Relaxed structures: Sr3Ag2

One point defect at a time was put into Sr3Ag2: Sr vacancy (14-fold site); Ag-on-Sr antisite (4-fold site); Ag vacancy. The perfect cell has 30 atoms. Its lattice was held, and the atoms relaxed.

Sr3Ag2 (R-3), relaxed in r2SCAN:
{"group": "R-3", "cell": {"a": 10.007, "c": 18.571}, "sites": [["Ag", "18f", 0.0258, 0.6007, 0.562], ["Sr", "3a", 0, 0, 0], ["Sr", "6c", 0, 0, 0.2064], ["Sr", "18f", 0.019, 0.2602, 0.5944]]}

Sr3Ag2 (R-3), relaxed in PBEsol:
{"group": "R-3", "cell": {"a": 9.82, "c": 18.29}, "sites": [["Ag", "18f", 0.0255, 0.6023, 0.5624], ["Sr", "3a", 0, 0, 0], ["Sr", "6c", 0, 0, 0.2058], ["Sr", "18f", 0.0168, 0.2593, 0.5944]]}

A neutral Sr vacancy (14-fold site) in Sr3Ag2 (R-3), 30-atom cell, relaxed in r2SCAN:
{"group": "R-3", "cell": {"a": 10.007, "c": 37.143}, "sites": [["Ag", "18f", 0.0079, 0.6047, 0.7206], ["Ag", "18f", 0.0225, 0.5973, 0.2194], ["Sr", "3b", 0, 0, 0.5], ["Sr", "6c", 0, 0, 0.0938], ["Sr", "6c", 0, 0, 0.3976], ["Sr", "18f", 0.0191, 0.2586, 0.2021], ["Sr", "18f", 0.0263, 0.2732, 0.7011]]}

A neutral Sr vacancy (14-fold site) in Sr3Ag2 (R-3), 30-atom cell, relaxed in PBEsol:
{"group": "R-3", "cell": {"a": 9.82, "c": 36.579}, "sites": [["Ag", "18f", 0.0077, 0.6071, 0.7201], ["Ag", "18f", 0.0218, 0.5985, 0.2192], ["Sr", "3b", 0, 0, 0.5], ["Sr", "6c", 0, 0, 0.0926], ["Sr", "6c", 0, 0, 0.398], ["Sr", "18f", 0.0165, 0.2575, 0.2021], ["Sr", "18f", 0.0231, 0.2715, 0.7012]]}

A neutral Ag-on-Sr antisite (4-fold site) in Sr3Ag2 (R-3), 30-atom cell, relaxed in r2SCAN:
30
Lattice="-10.0068 0 0 5.0034 -8.6662 0 0 5.7774 12.3809" pbc="T T T"
Sr -3.852 -5.18 1.255
Sr -7.489 -2.737 1.37
Sr -3.647 -0.771 1.387
Ag 3.117 -6.57 1.922
Ag -7.276 0.567 1.94
Ag -0.935 -2.665 2.011
Sr -0.013 -5.78 2.394
Sr -0.013 0.007 3.835
Ag 0.858 -3.11 4.243
Ag -2.776 -6.334 4.252
Ag -3.146 0.796 4.289
Sr 3.591 -4.982 4.828
Sr -2.508 -3.044 4.895
Sr -6.139 -0.618 4.869
Sr -5.026 2.868 6.238
Sr 1.132 -2.283 7.529
Sr -8.679 2.088 7.618
Sr -2.484 0.202 7.666
Ag -2.238 3.454 8.117
Ag -1.825 -3.741 8.198
Ag -5.936 0.19 8.153
Sr -4.987 -2.953 8.544
Sr -4.806 2.821 10.105
Ag 2.273 -3.443 10.441
Ag -4.33 -0.422 10.438
Ag -0.772 2.889 10.447
Ag -8.037 3.613 10.48
Sr 2.391 -0.107 11.046
Sr -1.421 -2.12 11.051
Sr -0.079 5.588 12.343

A neutral Ag-on-Sr antisite (4-fold site) in Sr3Ag2 (R-3), 30-atom cell, relaxed in PBEsol:
30
Lattice="-9.8205 0 0 4.9102 -8.5048 0 0 5.6699 12.1931" pbc="T T T"
Sr -3.695 -5.013 1.186
Sr -7.365 -2.691 1.325
Sr -3.56 -0.753 1.325
Ag -0.91 -2.671 1.721
Ag 3.103 -6.407 1.886
Ag -7.12 0.553 1.891
Sr 0.012 -5.679 2.35
Sr -0.002 -0.018 3.745
Ag 0.838 -3.074 4.138
Ag -2.728 -6.211 4.179
Ag -3.072 0.763 4.209
Sr 3.551 -4.904 4.781
Sr -2.421 -2.985 4.757
Sr -6.021 -0.623 4.772
Sr -4.915 2.806 6.142
Sr 1.14 -2.266 7.411
Sr -2.463 0.134 7.499
Sr -8.535 2.043 7.486
Ag -5.857 0.174 8.003
Ag -1.805 -3.674 8.056
Ag -2.111 3.302 8.146
Sr -4.909 -2.905 8.442
Sr -4.765 2.784 9.941
Ag 2.198 -3.351 10.32
Ag -4.227 -0.376 10.257
Ag -7.986 3.535 10.326
Ag -0.935 2.864 10.798
Sr -1.381 -2.071 10.855
Sr 2.334 -0.077 10.873
Sr -0.045 5.61 12.172

A neutral Ag vacancy in Sr3Ag2 (R-3), 30-atom cell, relaxed in r2SCAN:
29
Lattice="-10.0068 0 0 5.0034 -8.6662 0 0 5.7774 12.3809" pbc="T T T"
Sr -0.01 0.006 0.028
Sr -3.899 -5.114 1.329
Sr -7.518 -2.697 1.343
Sr -3.649 -0.793 1.423
Ag 3.115 -6.6 1.912
Ag -0.904 -2.654 1.92
Ag -7.284 0.587 1.96
Sr -0.004 -5.765 2.343
Sr -0.011 0.001 3.848
Ag -2.755 -6.343 4.241
Ag 0.871 -3.104 4.248
Ag -3.142 0.797 4.257
Sr 3.62 -4.97 4.811
Sr -2.487 -3.065 4.858
Sr -6.128 -0.642 4.865
Sr -4.991 2.869 6.18
Sr 1.138 -2.291 7.546
Sr -2.505 0.118 7.545
Sr -8.604 2.078 7.529
Ag -2.177 3.362 8.025
Ag -1.841 -3.677 8.162
Ag -5.89 0.203 8.151
Sr -4.995 -2.931 8.538
Sr -4.909 2.956 10.01
Ag -4.172 -0.225 10.436
Ag -8.119 3.681 10.444
Sr 2.512 -0.071 11.044
Sr -1.07 2.217 11.008
Sr -1.489 -2.042 11.074

A neutral Ag vacancy in Sr3Ag2 (R-3), 30-atom cell, relaxed in PBEsol:
29
Lattice="-9.8205 0 0 4.9102 -8.5048 0 0 5.6699 12.1931" pbc="T T T"
Sr -0.012 0 0.023
Sr -3.81 -5.014 1.308
Sr -7.378 -2.668 1.323
Sr -3.596 -0.769 1.399
Ag 3.065 -6.463 1.873
Ag -0.904 -2.608 1.882
Ag -7.141 0.562 1.922
Sr -0.004 -5.659 2.318
Sr -0.012 0.004 3.78
Ag -2.711 -6.209 4.185
Ag 0.871 -3.041 4.193
Ag -3.092 0.767 4.203
Sr 3.566 -4.884 4.738
Sr -2.44 -2.986 4.783
Sr -6.03 -0.634 4.789
Sr -4.899 2.819 6.09
Sr 1.133 -2.239 7.429
Sr -2.462 0.1 7.434
Sr -8.459 2.051 7.414
Ag -2.126 3.292 7.903
Ag -1.801 -3.591 8.029
Ag -5.798 0.202 8.019
Sr -4.899 -2.873 8.418
Sr -4.816 2.904 9.853
Ag -4.081 -0.213 10.288
Ag -7.97 3.592 10.293
Sr -1.058 2.157 10.842
Sr -1.456 -2.014 10.908
Sr 2.464 -0.057 10.874
